Crystal record: Cs2NaAlBr3F3 (Fmm2)

Cs2NaAlBr3F3 was modelled from Cs2NaTlF6 (Fm-3m) by replacing Tl by Al, then replacing 50% of the F by Br in an ordered pattern.

Our DFT code relaxed the cell in r2SCAN, with our DFT code's soft PAW datasets, plane waves to 500 eV, Gaussian smearing of 0.02 eV. That geometry also served for the hybrid HSE06 (our DFT code). A copy was also relaxed with PBEsol (our DFT code).

Computing times, on virtual CPUs of a shared AMD EPYC server
Method | k-points | One run
r2SCAN (our DFT code) | 5×5×5 | 92 s on 1 CPU
PBEsol (our DFT code) | 5×5×5 | 54 s on 1 CPU
r2SCAN+D3(BJ) (our DFT code) | 5×5×5 | 48 s on 1 CPU
MS0 (VASP) | 5×5×5 | not given
RS-DDH (VASP) | 3×3×3 | not given
HSE06 (our DFT code) | 3×3×3 | 79 s on 1 CPU
One run is the wall time to compute the 10-atom cell from scratch, at fixed geometry with those k-points, plus any analysis of its bands, orbitals and charges, which differs between methods. One run of RS-DDH (VASP) leaves out the run for its permittivity. Semilocal runs correct the energies, forces and stresses of HSE06 (our DFT code) for a coarse k-mesh, and a single run's time leaves them out.

The cell's proportions changed by 42% as it relaxed. A machine-learned potential finds that this structure, once disturbed, distorts and gains at least 27 meV per atom. The formation energy's elemental references include the Br2 molecule. The HSE06 k-mesh is coarse, which can put its gap about 0.05 eV off.

The crystal is orthorhombic (Fmm2). Its primitive cell in extended XYZ format, in Å:
10
Lattice="-2.8897 -2.8897 6.0563 -3.9331 3.9331 6.0563 -6.8227 1.0434 0" pbc="T T T"
Br -4.989 -0.79 6.181
Br -8.656 2.877 6.181
Br -6.823 1.043 3.02
F -5.661 2.205 5.962
F -7.985 -0.119 5.962
F -6.823 1.043 8.148
Na -6.823 1.043 0.244
Cs -3.411 0.522 3.155
Cs -10.234 1.565 9.211
Al -6.823 1.043 6.442

Band gap (eV): r2SCAN gives 4.53, HSE06 gives 5.10, PBEsol gives 3.94
Formation energy (eV/atom): r2SCAN gives −2.592, PBEsol gives −2.375
Volume per atom (Å³): r2SCAN gives 27.53, PBEsol gives 26.44
Harmonic-mean electron mass (m_e): r2SCAN gives 0.467, HSE06 gives 0.450, PBEsol gives 0.422

In r2SCAN the gap is direct; the valence edge is mainly Br p; the conduction edge is mainly Cs s and Na s. The hybrid RS-DDH in the program VASP disagrees on the band gap, giving 6.90 eV. Local-orbital LDA in the program CP2K disagrees on the harmonic-mean electron mass, giving 0.593 m_e.

At 0 K, r2SCAN finds a vibration that is very soft or unstable.